Relaxed structures from a DFT study of interstitial Ta in WSe2 (P63/mmc)

They can include metastable forms and reference structures, such as a clean host or a free molecule. Learned potentials proposed many of the starting structures, and made any amorphous part.

A periodic cell (Se36TaW18, charge +3, atomic moments summing to 1.6 μB), relaxed in r2SCAN+rVV10:
55
Lattice="9.9001 0 0 4.95 8.5737 0 0 0 13.1509" pbc="T T T"
Ta 14.841 8.569 0.002
Se 1.655 0.958 1.735
Se 4.944 0.955 1.662
Se 8.243 1.021 1.687
Se 3.294 3.812 1.658
Se 6.604 3.817 1.658
Se 9.899 3.827 1.678
Se 5.002 6.636 1.692
Se 8.259 6.668 1.681
Se 11.54 6.668 1.667
W 3.317 1.919 3.331
W 6.568 1.914 3.327
W 4.938 4.731 3.325
W 8.241 4.76 3.339
W 11.551 4.759 3.331
W 9.896 7.627 3.333
W 13.189 7.619 3.308
W 9.892 1.94 3.369
W 6.623 7.6 3.373
Se 1.665 0.966 5.004
Se 4.951 0.963 5.002
Se 8.235 0.955 4.985
Se 3.303 3.814 5.001
Se 6.588 3.807 4.999
Se 9.902 3.835 5.012
Se 4.937 6.659 4.985
Se 8.27 6.663 5.015
Se 11.568 6.683 4.983
Se 6.58 1.911 8.129
Se 4.948 4.739 8.132
Se 8.262 4.767 8.147
Se 11.545 4.759 8.143
Se 9.897 7.61 8.143
Se 13.184 7.607 8.141
Se 3.284 1.892 8.16
Se 9.913 1.915 8.158
Se 6.615 7.619 8.158
W 4.954 0.946 9.811
W 1.662 0.955 9.832
W 8.228 0.975 9.771
W 3.299 3.815 9.813
W 6.609 3.814 9.806
W 9.911 3.841 9.82
W 4.959 6.635 9.775
W 8.28 6.66 9.819
W 11.531 6.653 9.813
Se 13.195 7.616 11.406
Se 3.31 1.905 11.476
Se 6.591 1.905 11.464
Se 9.852 1.932 11.453
Se 4.951 4.747 11.467
Se 8.246 4.757 11.487
Se 11.556 4.761 11.486
Se 6.604 7.56 11.459
Se 9.905 7.619 11.482

A periodic cell (Se36TaW18, charge +1), relaxed in r2SCAN+rVV10:
55
Lattice="9.9001 0 0 4.95 8.5737 0 0 0 13.1509" pbc="T T T"
Se 2.372 0.687 1.137
Se 7.601 0.705 1.123
Ta 9.938 1.077 1.447
Se 4.966 6.767 1.552
Se 4.988 0.993 1.732
Se 3.323 3.833 1.659
Se 6.64 3.833 1.665
Se 8.324 6.568 1.673
Se 11.541 6.581 1.673
Se 9.932 3.709 1.75
W 6.672 7.724 3.216
W 13.17 7.743 3.217
W 3.263 1.91 3.3
W 6.696 1.907 3.308
W 4.972 4.806 3.285
W 9.93 7.601 3.33
W 8.262 4.732 3.387
W 11.592 4.738 3.381
W 9.909 2.022 3.701
Se 4.98 0.988 4.943
Se 4.983 6.774 4.858
Se 3.375 3.837 4.99
Se 6.579 3.833 4.993
Se 8.24 6.711 4.969
Se 11.63 6.721 4.971
Se 1.745 0.933 5.067
Se 8.204 0.931 5.086
Se 9.938 4.033 5.186
Se 3.291 1.889 8.238
Se 6.606 1.888 8.239
Se 4.949 4.75 8.219
Se 8.262 4.739 8.245
Se 11.534 4.741 8.246
Se 6.603 7.605 8.24
Se 9.895 7.599 8.225
Se 13.19 7.606 8.241
Se 9.9 1.878 8.273
W 1.661 0.929 9.919
W 4.954 0.934 9.888
W 8.247 0.93 9.919
W 3.302 3.812 9.889
W 6.601 3.809 9.89
W 9.903 3.79 9.928
W 4.951 6.646 9.887
W 8.262 6.649 9.897
W 11.539 6.65 9.899
Se 3.321 1.911 11.533
Se 6.579 1.908 11.536
Se 6.6 7.57 11.545
Se 13.194 7.573 11.545
Se 9.903 1.855 11.611
Se 4.948 4.748 11.556
Se 8.243 4.744 11.571
Se 11.552 4.747 11.57
Se 9.895 7.606 11.565

A periodic cell (Se36TaW18, charge +1, atomic moments summing to 1.5 μB), relaxed in r2SCAN+rVV10:
55
Lattice="9.9001 0 0 4.95 8.5737 0 0 0 13.1509" pbc="T T T"
Se 4.951 0.954 1.677
Se 3.301 3.81 1.686
Se 6.604 3.815 1.68
Se 9.901 3.815 1.69
Se 8.252 6.674 1.693
Se 11.555 6.677 1.697
Se 1.621 0.957 1.773
Se 8.276 0.969 1.764
Se 4.959 6.674 1.759
W 3.323 1.908 3.354
W 6.572 1.913 3.354
W 9.89 1.972 3.431
W 4.947 4.74 3.356
W 8.258 4.767 3.358
W 11.542 4.762 3.357
W 6.626 7.592 3.414
W 9.896 7.63 3.355
W 13.177 7.604 3.406
Se 1.667 0.965 5.04
Se 4.954 0.961 5.025
Se 8.231 0.965 5.042
Se 3.306 3.807 5.017
Se 6.599 3.811 5.017
Se 4.95 6.646 5.041
Se 8.279 6.663 5.043
Se 11.533 6.664 5.035
Se 9.903 3.858 5.055
Se 3.317 1.909 8.11
Se 6.57 1.911 8.101
Se 9.9 1.927 8.103
Se 4.946 4.715 8.089
Se 8.251 4.763 8.127
Se 11.544 4.766 8.127
Se 6.619 7.608 8.102
Se 9.895 7.612 8.119
Se 13.182 7.608 8.104
W 1.673 0.969 9.739
W 8.224 0.982 9.73
W 4.96 6.602 9.713
W 4.953 0.944 9.79
W 3.308 3.811 9.788
W 6.592 3.806 9.786
W 9.902 3.833 9.789
W 8.277 6.661 9.79
W 11.527 6.666 9.79
Se 3.294 1.897 11.447
Se 9.891 1.9 11.385
Se 6.574 7.605 11.381
Se 13.229 7.617 11.371
Se 6.598 1.899 11.451
Se 4.948 4.758 11.454
Se 8.246 4.758 11.464
Se 11.548 4.763 11.459
Se 9.898 7.619 11.467
Ta 9.898 0.001 13.148

A periodic cell (Se36TaW18, charge +1, atomic moments summing to 3.2 μB), relaxed in r2SCAN+rVV10:
55
Lattice="9.9001 0 0 4.95 8.5737 0 0 0 13.1509" pbc="T T T"
Se 4.96 0.965 1.704
Se 3.31 3.819 1.703
Se 6.601 3.815 1.703
Se 9.901 3.815 1.709
Se 8.251 6.674 1.709
Se 11.553 6.675 1.716
Se 1.648 0.954 1.778
Se 8.245 0.956 1.763
Se 4.948 6.672 1.765
W 3.324 1.922 3.373
W 6.585 1.919 3.391
W 9.888 1.932 3.417
W 4.95 4.745 3.389
W 8.247 4.765 3.37
W 11.551 4.756 3.369
W 6.62 7.6 3.42
W 9.891 7.628 3.371
W 13.18 7.616 3.42
Se 1.668 0.968 5.046
Se 4.952 0.962 5.04
Se 3.304 3.814 5.042
Se 6.599 3.816 5.044
Se 9.902 3.837 5.047
Se 11.53 6.661 5.045
Se 8.239 0.966 5.066
Se 4.951 6.66 5.062
Se 8.272 6.662 5.051
Se 3.32 1.913 8.099
Se 6.578 1.912 8.093
Se 9.898 1.913 8.082
Se 4.947 4.737 8.098
Se 8.251 4.758 8.1
Se 11.545 4.76 8.103
Se 6.61 7.608 8.078
Se 9.898 7.611 8.104
Se 13.182 7.605 8.098
W 1.669 0.958 9.724
W 8.229 0.973 9.724
W 4.962 6.642 9.727
W 4.959 0.946 9.773
W 3.299 3.818 9.775
W 6.602 3.808 9.774
W 9.899 3.828 9.756
W 8.264 6.654 9.753
W 11.526 6.651 9.771
Se 3.297 1.899 11.429
Se 6.598 1.899 11.435
Se 9.901 1.901 11.379
Se 4.948 4.759 11.435
Se 8.249 4.758 11.442
Se 11.539 4.755 11.441
Se 6.604 7.618 11.382
Se 9.889 7.608 11.44
Se 13.201 7.62 11.366
Ta 9.899 0 13.147

A periodic cell (Se36TaW18, charge -1, atomic moments summing to 1.6 μB), relaxed in r2SCAN+rVV10:
55
Lattice="9.9001 0 0 4.95 8.5737 0 0 0 13.1509" pbc="T T T"
Se 2.454 1.417 0.663
Se 8.149 0.915 1.693
Se 4.863 6.601 1.693
Se 11.495 6.639 1.743
Se 5.026 0.934 1.787
Se 6.605 3.82 1.832
Se 9.849 3.817 1.777
Se 3.317 3.89 1.795
Se 8.221 6.633 1.782
Ta 0.773 0.445 1.885
W 3.201 1.849 3.306
W 11.502 4.75 3.428
W 9.866 7.595 3.427
W 13.131 7.58 3.413
W 6.603 1.886 3.485
W 4.929 4.778 3.49
W 8.282 4.785 3.502
W 9.628 2.063 3.576
W 6.584 7.306 3.584
Se 1.539 0.895 4.962
Se 4.847 0.964 5.039
Se 3.252 3.717 5.04
Se 6.569 3.796 5.141
Se 11.52 6.654 5.09
Se 8.148 0.878 5.179
Se 9.921 3.906 5.221
Se 4.822 6.619 5.186
Se 8.34 6.648 5.218
Se 3.285 1.896 8.074
Se 6.607 1.907 8.1
Se 9.874 1.893 8.115
Se 4.957 4.769 8.101
Se 8.23 4.752 8.141
Se 11.508 4.768 8.106
Se 6.577 7.604 8.114
Se 9.884 7.584 8.109
Se 13.173 7.607 8.145
W 4.977 0.925 9.722
W 3.288 3.851 9.72
W 1.629 0.941 9.753
W 8.234 0.951 9.787
W 6.581 3.8 9.788
W 9.891 3.798 9.787
W 4.94 6.659 9.787
W 8.234 6.67 9.787
W 11.52 6.653 9.796
Se 3.345 1.932 11.264
Se 6.574 1.888 11.445
Se 9.886 1.886 11.443
Se 4.922 4.748 11.443
Se 11.541 4.74 11.449
Se 6.577 7.619 11.44
Se 8.229 4.751 11.452
Se 9.878 7.624 11.451
Se 13.175 7.607 11.455

A periodic cell (Se36TaW18, charge -3, atomic moments summing to 1.5 μB), relaxed in r2SCAN+rVV10:
55
Lattice="9.9001 0 0 4.95 8.5737 0 0 0 13.1509" pbc="T T T"
Ta 3.243 1.854 0.476
Se 1.419 0.829 1.629
Se 5.103 0.895 1.655
Se 6.616 3.821 1.714
Se 9.903 3.808 1.718
Se 3.327 3.95 1.654
Se 8.25 6.678 1.724
Se 11.548 6.662 1.739
Se 8.23 0.983 1.778
Se 4.962 6.64 1.767
W 3.324 1.904 3.375
W 9.877 1.944 3.437
W 6.596 1.979 3.447
W 5.007 4.73 3.439
W 8.254 4.763 3.399
W 11.52 4.756 3.415
W 6.612 7.588 3.433
W 9.887 7.593 3.421
W 13.187 7.605 3.396
Se 1.681 0.976 5.035
Se 3.3 3.792 5.045
Se 8.242 0.945 5.076
Se 4.938 0.956 5.054
Se 6.641 3.839 5.116
Se 9.892 3.825 5.085
Se 4.944 6.668 5.074
Se 8.255 6.662 5.08
Se 11.553 6.665 5.066
Se 3.306 1.907 8.094
Se 6.629 1.922 8.066
Se 9.87 1.904 8.055
Se 4.988 4.774 8.07
Se 11.516 4.779 8.064
Se 6.582 7.599 8.057
Se 9.909 7.583 8.059
Se 13.193 7.617 8.128
Se 8.264 4.77 8.151
W 1.574 0.915 9.698
W 5.031 0.891 9.698
W 3.293 3.91 9.698
W 8.252 0.984 9.765
W 6.586 3.794 9.768
W 9.95 3.765 9.771
W 4.977 6.659 9.763
W 8.244 6.742 9.767
W 11.518 6.65 9.761
Se 3.306 1.911 11.235
Se 6.577 1.899 11.442
Se 4.938 4.751 11.434
Se 8.263 4.774 11.41
Se 11.568 4.752 11.45
Se 9.899 7.642 11.45
Se 13.195 7.618 11.426
Se 6.59 7.66 11.449
Se 9.925 1.878 11.456

A periodic cell (Se36TaW18, charge +5), relaxed in r2SCAN+rVV10:
55
Lattice="9.9001 0 0 4.95 8.5737 0 0 0 13.1509" pbc="T T T"
Ta 9.893 0.011 0.044
Se 1.742 1.003 1.565
Se 4.949 0.961 1.594
Se 8.152 1.017 1.556
Se 3.302 3.814 1.589
Se 6.605 3.819 1.571
Se 9.906 3.848 1.578
Se 4.956 6.564 1.557
Se 8.28 6.663 1.58
Se 11.527 6.661 1.583
W 9.894 1.918 3.203
W 8.238 4.758 3.243
W 6.609 7.611 3.21
W 13.188 7.617 3.207
W 3.322 1.923 3.26
W 6.57 1.931 3.256
W 4.954 4.725 3.255
W 11.556 4.76 3.251
W 9.898 7.631 3.253
Se 1.635 0.95 4.879
Se 4.955 0.963 4.935
Se 8.264 0.954 4.879
Se 3.305 3.819 4.936
Se 6.605 3.817 4.937
Se 9.899 3.795 4.897
Se 4.952 6.683 4.88
Se 8.235 6.679 4.904
Se 11.573 6.686 4.904
Se 3.28 1.889 8.233
Se 6.614 1.893 8.237
Se 4.951 4.77 8.238
Se 8.25 4.761 8.215
Se 11.539 4.759 8.214
Se 9.894 7.604 8.216
Se 9.897 1.895 8.262
Se 6.591 7.617 8.258
Se 13.209 7.621 8.262
W 4.951 0.941 9.889
W 1.665 0.956 9.924
W 8.24 0.963 9.927
W 3.292 3.814 9.889
W 6.614 3.816 9.898
W 9.897 3.843 9.896
W 4.957 6.648 9.924
W 8.271 6.649 9.896
W 11.533 6.654 9.891
Se 3.32 1.911 11.554
Se 6.57 1.909 11.558
Se 9.898 1.982 11.588
Se 4.944 4.728 11.56
Se 8.242 4.757 11.574
Se 11.55 4.759 11.556
Se 6.66 7.574 11.591
Se 9.9 7.614 11.552
Se 13.141 7.577 11.582

A periodic cell (Se36TaW18, charge -2, atomic moments summing to 0.8 μB), relaxed in r2SCAN+rVV10:
55
Lattice="9.9001 0 0 4.95 8.5737 0 0 0 13.1509" pbc="T T T"
Se 2.336 1.345 0.683
Se 5.035 0.937 1.741
Se 8.179 0.9 1.688
Se 9.85 3.83 1.734
Se 4.878 6.629 1.683
Se 8.228 6.635 1.749
Se 11.481 6.632 1.729
Se 6.643 3.84 1.835
Se 3.32 3.894 1.75
Ta 0.797 0.468 2.161
W 3.255 1.877 3.263
W 11.496 4.731 3.411
W 9.848 7.608 3.41
W 13.116 7.556 3.396
W 6.603 1.863 3.455
W 4.909 4.787 3.461
W 8.367 4.836 3.5
W 9.53 2.184 3.593
W 6.625 7.172 3.604
Se 1.496 0.878 4.799
Se 4.851 0.978 5.018
Se 3.264 3.712 5.017
Se 6.593 3.808 5.101
Se 11.509 6.649 5.069
Se 8.125 0.857 5.169
Se 4.795 6.595 5.185
Se 9.947 3.932 5.265
Se 8.371 6.662 5.257
Se 3.284 1.895 8.083
Se 6.601 1.906 8.101
Se 9.879 1.889 8.119
Se 4.954 4.763 8.102
Se 8.227 4.75 8.145
Se 11.512 4.767 8.114
Se 6.574 7.608 8.117
Se 9.887 7.588 8.119
Se 13.172 7.607 8.149
W 4.974 0.928 9.735
W 3.289 3.847 9.733
W 1.634 0.942 9.768
W 8.233 0.953 9.791
W 6.579 3.798 9.792
W 9.889 3.795 9.792
W 4.938 6.654 9.79
W 8.231 6.671 9.792
W 11.522 6.652 9.804
Se 3.349 1.936 11.297
Se 6.574 7.615 11.448
Se 6.576 1.888 11.453
Se 9.884 1.887 11.451
Se 4.923 4.747 11.452
Se 11.539 4.739 11.458
Se 8.227 4.752 11.457
Se 9.877 7.623 11.46
Se 13.178 7.609 11.461

A periodic cell (Se36TaW18, atomic moments summing to 0.8 μB), relaxed in r2SCAN+rVV10:
55
Lattice="9.9001 0 0 4.95 8.5737 0 0 0 13.1509" pbc="T T T"
Se 2.544 1.483 0.66
Ta 0.764 0.439 1.656
Se 8.138 0.898 1.694
Se 4.841 6.603 1.692
Se 5.033 0.928 1.814
Se 6.586 3.809 1.816
Se 9.853 3.77 1.819
Se 3.318 3.901 1.823
Se 11.492 6.639 1.75
Se 8.186 6.657 1.819
W 3.184 1.839 3.327
W 11.503 4.763 3.435
W 9.876 7.588 3.435
W 13.128 7.582 3.435
W 6.604 1.908 3.498
W 8.221 4.749 3.49
W 4.953 4.769 3.503
W 9.733 1.914 3.563
W 6.517 7.471 3.564
Se 1.593 0.924 5.08
Se 4.856 0.953 5.051
Se 3.25 3.731 5.051
Se 11.506 6.646 5.112
Se 8.161 0.883 5.176
Se 6.569 3.796 5.161
Se 9.897 3.858 5.168
Se 4.837 6.632 5.179
Se 8.288 6.647 5.167
Se 3.289 1.898 8.078
Se 6.611 1.908 8.104
Se 9.87 1.896 8.117
Se 4.958 4.772 8.106
Se 8.235 4.755 8.144
Se 11.506 4.766 8.106
Se 6.578 7.6 8.115
Se 9.882 7.582 8.104
Se 13.173 7.606 8.146
W 1.625 0.938 9.747
W 4.981 0.921 9.72
W 3.287 3.855 9.72
W 8.235 0.949 9.789
W 6.584 3.803 9.79
W 9.893 3.799 9.79
W 4.939 6.662 9.789
W 8.236 6.671 9.789
W 11.517 6.652 9.794
Se 3.34 1.925 11.246
Se 6.574 1.889 11.445
Se 9.886 1.882 11.442
Se 4.923 4.749 11.443
Se 6.575 7.623 11.441
Se 11.543 4.742 11.451
Se 8.232 4.752 11.455
Se 9.879 7.625 11.451
Se 13.173 7.606 11.454

A periodic cell (Se36TaW18, charge +2, atomic moments summing to 2.3 μB), relaxed in r2SCAN+rVV10:
55
Lattice="9.9001 0 0 4.95 8.5737 0 0 0 13.1509" pbc="T T T"
Se 4.953 0.957 1.697
Se 3.301 3.82 1.696
Se 6.61 3.821 1.688
Se 9.902 3.815 1.712
Se 8.251 6.675 1.713
Se 11.555 6.677 1.717
Se 1.641 0.951 1.774
Se 8.261 0.953 1.766
Se 4.951 6.685 1.768
W 3.318 1.919 3.36
W 6.578 1.92 3.359
W 9.893 1.935 3.417
W 4.949 4.74 3.358
W 8.247 4.763 3.368
W 11.547 4.761 3.369
W 6.621 7.602 3.418
W 9.895 7.624 3.369
W 13.172 7.608 3.419
Se 1.674 0.971 5.043
Se 4.955 0.967 5.028
Se 8.231 0.971 5.047
Se 3.311 3.815 5.028
Se 6.598 3.813 5.028
Se 9.903 3.839 5.047
Se 4.951 6.649 5.047
Se 8.274 6.662 5.049
Se 11.531 6.662 5.049
Se 3.318 1.912 8.096
Se 6.576 1.912 8.094
Se 9.899 1.924 8.097
Se 4.946 4.735 8.097
Se 8.252 4.761 8.117
Se 11.539 4.759 8.116
Se 6.619 7.603 8.097
Se 9.894 7.607 8.116
Se 13.176 7.603 8.102
W 1.677 0.966 9.726
W 8.229 0.972 9.726
W 4.957 6.638 9.727
W 4.955 0.95 9.775
W 3.303 3.812 9.775
W 6.603 3.81 9.776
W 9.901 3.833 9.786
W 8.271 6.654 9.786
W 11.531 6.655 9.785
Se 3.295 1.897 11.427
Se 6.599 1.898 11.431
Se 9.898 1.888 11.376
Se 4.947 4.758 11.432
Se 11.549 4.754 11.449
Se 6.589 7.621 11.379
Se 9.896 7.617 11.447
Se 13.209 7.623 11.37
Se 8.24 4.752 11.456
Ta 9.898 -0.001 13.148

A periodic cell (Se36TaW18, charge +4, atomic moments summing to 0.8 μB), relaxed in r2SCAN+rVV10:
55
Lattice="9.9001 0 0 4.95 8.5737 0 0 0 13.1509" pbc="T T T"
Ta 14.844 8.571 0.004
Se 4.941 0.953 1.637
Se 8.216 1.026 1.63
Se 3.291 3.811 1.632
Se 6.603 3.816 1.617
Se 9.902 3.844 1.635
Se 4.99 6.609 1.635
Se 8.275 6.662 1.638
Se 11.531 6.664 1.636
Se 1.687 0.978 1.651
W 3.311 1.917 3.305
W 6.567 1.918 3.292
W 9.894 1.939 3.298
W 4.942 4.726 3.291
W 8.234 4.755 3.301
W 11.552 4.759 3.303
W 6.623 7.604 3.3
W 9.896 7.629 3.305
W 13.191 7.619 3.259
Se 8.248 0.955 4.935
Se 4.946 6.668 4.934
Se 1.649 0.958 4.951
Se 4.954 0.967 4.974
Se 3.307 3.815 4.975
Se 6.591 3.807 4.97
Se 9.9 3.818 4.969
Se 8.252 6.67 4.972
Se 11.577 6.688 4.952
Se 3.275 1.887 8.19
Se 6.598 1.904 8.172
Se 9.903 1.906 8.209
Se 4.95 4.755 8.175
Se 8.259 4.767 8.176
Se 11.542 4.759 8.17
Se 6.602 7.617 8.208
Se 9.895 7.606 8.171
Se 13.2 7.615 8.194
W 4.954 0.945 9.838
W 8.227 0.97 9.844
W 3.298 3.815 9.84
W 6.615 3.818 9.844
W 4.956 6.634 9.845
W 11.538 6.657 9.84
W 1.661 0.956 9.88
W 9.908 3.845 9.854
W 8.281 6.657 9.853
Se 3.318 1.91 11.507
Se 6.575 1.911 11.506
Se 9.863 1.957 11.51
Se 4.947 4.73 11.509
Se 8.246 4.758 11.527
Se 11.559 4.761 11.512
Se 6.628 7.555 11.515
Se 9.908 7.621 11.507
Se 13.164 7.596 11.492

A periodic cell (Se36TaW18, charge +4, atomic moments summing to 0.8 μB), relaxed in r2SCAN+rVV10:
55
Lattice="9.9001 0 0 4.95 8.5737 0 0 0 13.1509" pbc="T T T"
Se 3.301 3.834 1.648
Se 8.249 6.709 1.638
Se 1.642 0.976 1.66
Se 4.962 0.98 1.658
Se 8.249 0.965 1.681
Se 6.585 3.83 1.667
Se 9.909 3.829 1.667
Se 4.935 6.682 1.655
Se 11.566 6.681 1.655
W 3.295 1.93 3.32
W 6.584 1.914 3.333
W 9.909 1.911 3.329
W 4.915 4.789 3.328
W 8.242 4.817 3.29
W 11.572 4.783 3.324
W 6.586 7.633 3.32
W 9.904 7.635 3.316
W 13.197 7.613 3.335
Se 8.257 0.945 5.007
Se 1.664 0.965 4.985
Se 4.936 0.965 4.982
Se 3.298 3.822 4.994
Se 6.598 3.882 4.965
Se 9.895 3.873 4.962
Se 4.954 6.687 5.003
Se 8.252 6.71 4.974
Se 11.545 6.682 4.989
Ta 8.232 2.907 6.711
Se 3.288 1.918 8.241
Se 4.92 4.783 8.23
Se 11.554 4.787 8.234
Se 8.237 4.914 8.204
Se 6.58 7.641 8.233
Se 13.187 7.603 8.246
Se 6.562 1.821 8.271
Se 9.921 1.828 8.265
Se 9.892 7.645 8.251
W 8.247 0.912 9.94
W 1.678 0.951 9.918
W 4.909 0.96 9.921
W 3.292 3.819 9.9
W 6.601 3.831 9.862
W 9.887 3.834 9.863
W 4.948 6.686 9.907
W 8.237 6.725 9.913
W 11.54 6.685 9.913
Se 4.965 4.758 11.547
Se 8.236 4.771 11.537
Se 3.285 1.929 11.593
Se 6.592 1.927 11.558
Se 9.892 1.927 11.557
Se 11.513 4.758 11.553
Se 6.588 7.633 11.593
Se 9.883 7.634 11.591
Se 13.191 7.604 11.597

A periodic cell (Se36TaW18, charge +1, atomic moments summing to 3 μB), relaxed in r2SCAN+rVV10:
55
Lattice="9.9001 0 0 4.95 8.5737 0 0 0 13.1509" pbc="T T T"
Se 1.62 0.928 1.471
Se 4.983 0.926 1.472
Se 8.248 0.946 1.531
Se 3.295 3.805 1.469
Se 6.637 3.797 1.469
Se 9.871 3.794 1.476
Se 4.959 6.701 1.471
Se 8.256 6.668 1.523
Se 11.547 6.696 1.478
W 3.297 1.813 3.087
W 5.015 4.794 3.078
W 11.477 4.793 3.098
W 6.579 1.912 3.167
W 9.91 1.905 3.169
W 8.247 4.743 3.168
W 6.588 7.622 3.168
W 9.913 7.623 3.171
W 13.199 7.591 3.167
Se 3.305 3.801 4.547
Se 8.249 0.949 4.824
Se 1.667 0.959 4.824
Se 4.939 0.959 4.83
Se 6.58 3.822 4.824
Se 9.91 3.815 4.827
Se 4.953 6.642 4.822
Se 8.255 6.668 4.829
Se 11.551 6.654 4.833
Ta 3.37 3.784 6.969
Se 6.584 1.904 8.303
Se 9.869 1.887 8.308
Se 8.251 4.745 8.319
Se 11.433 4.798 8.295
Se 6.579 7.623 8.332
Se 9.896 7.612 8.31
Se 13.189 7.616 8.303
Se 3.257 1.77 8.355
Se 5.066 4.851 8.352
W 1.583 0.947 10.016
W 4.97 0.942 9.988
W 8.226 0.943 9.972
W 3.311 3.796 9.981
W 6.622 3.792 9.997
W 9.876 3.77 9.997
W 4.929 6.718 10.019
W 8.251 6.665 9.971
W 11.558 6.691 9.988
Se 3.285 1.894 11.635
Se 11.552 4.747 11.62
Se 4.938 4.76 11.637
Se 9.891 7.609 11.642
Se 6.591 1.895 11.655
Se 9.85 1.889 11.666
Se 8.249 4.765 11.651
Se 6.606 7.612 11.661
Se 13.173 7.631 11.664

A periodic cell (Se36TaW18, charge -1, atomic moments summing to 1.6 μB), relaxed in r2SCAN+rVV10:
55
Lattice="9.9001 0 0 4.95 8.5737 0 0 0 13.1509" pbc="T T T"
Se 1.505 0.837 1.418
Se 3.313 3.89 1.37
Se 8.086 6.572 1.425
Se 11.629 6.624 1.375
Se 9.848 3.776 1.486
Se 4.897 6.619 1.535
Se 8.117 0.933 1.569
Se 6.53 3.683 1.574
Se 4.797 0.853 1.731
W 2.942 2.08 3.009
W 9.873 7.208 3.018
W 9.869 1.845 3.125
W 8.184 4.742 3.139
W 11.59 4.772 3.101
W 4.886 4.703 3.192
W 6.508 7.548 3.206
W 13.135 7.569 3.189
W 6.514 1.837 3.322
Ta 4.063 0.437 4.589
Se 8.312 0.902 4.841
Se 3.222 3.784 4.842
Se 9.898 3.793 4.767
Se 11.504 6.592 4.835
Se 1.537 0.887 4.916
Se 6.589 3.852 4.853
Se 4.87 6.605 4.869
Se 8.154 6.585 4.921
Se 5.702 1.303 5.943
Se 3.295 1.899 8.317
Se 9.883 1.898 8.312
Se 4.95 4.753 8.309
Se 8.234 4.761 8.314
Se 11.539 4.761 8.305
Se 6.586 7.616 8.303
Se 9.889 7.624 8.318
Se 13.185 7.635 8.309
Se 6.657 1.953 8.475
W 8.283 0.94 10.031
W 1.644 0.96 9.97
W 4.943 0.957 9.997
W 3.299 3.809 9.971
W 9.891 3.81 9.97
W 6.6 3.86 10.034
W 4.93 6.664 9.962
W 8.251 6.668 9.972
W 11.543 6.678 9.973
Se 3.286 1.901 11.642
Se 4.92 4.778 11.648
Se 11.537 4.76 11.618
Se 6.585 7.615 11.612
Se 9.888 7.62 11.642
Se 13.193 7.598 11.65
Se 6.593 1.907 11.679
Se 9.916 1.916 11.655
Se 8.267 4.777 11.657

A periodic cell (Se36TaW18, charge -2, atomic moments summing to 0.9 μB), relaxed in r2SCAN+rVV10:
55
Lattice="9.9001 0 0 4.95 8.5737 0 0 0 13.1509" pbc="T T T"
Se 1.631 0.932 1.585
Se 4.971 0.93 1.554
Se 8.251 0.945 1.599
Se 3.306 3.787 1.563
Se 6.613 3.8 1.574
Se 9.892 3.812 1.588
Se 4.949 6.678 1.575
Se 8.245 6.668 1.598
Se 11.555 6.665 1.584
W 3.31 1.843 3.202
W 6.593 1.889 3.246
W 4.966 4.764 3.21
W 11.547 4.75 3.238
W 9.905 7.624 3.24
W 9.894 1.909 3.256
W 8.243 4.76 3.257
W 6.587 7.608 3.258
W 13.199 7.609 3.256
Se 3.35 3.739 4.79
Se 4.952 0.943 4.914
Se 1.651 0.953 4.914
Se 8.25 0.952 4.924
Se 6.585 3.8 4.902
Se 9.902 3.827 4.923
Se 4.946 6.649 4.923
Se 8.255 6.677 4.916
Se 11.547 6.665 4.905
Se 12.416 4.669 7.328
Se 7.865 4.909 7.899
Se 9.906 7.491 8.191
Ta 10.298 4.821 8.272
Se 6.583 7.635 8.312
Se 3.368 1.823 8.36
Se 6.676 1.833 8.352
Se 9.959 1.99 8.429
Se 5.057 4.631 8.403
Se 13.155 7.543 8.426
W 3.129 3.868 9.891
W 8.26 6.614 9.941
W 5.034 0.772 9.972
W 1.687 0.898 10.026
W 6.814 3.778 9.99
W 4.998 6.589 9.973
W 8.323 0.922 10.059
W 11.408 6.574 10.071
W 9.943 3.636 10.424
Se 4.96 4.627 11.539
Se 6.624 1.835 11.65
Se 3.401 1.905 11.561
Se 6.634 7.531 11.633
Se 13.227 7.508 11.647
Se 9.845 7.548 11.706
Se 9.968 1.609 11.849
Se 11.626 4.747 11.824
Se 8.241 4.773 11.795
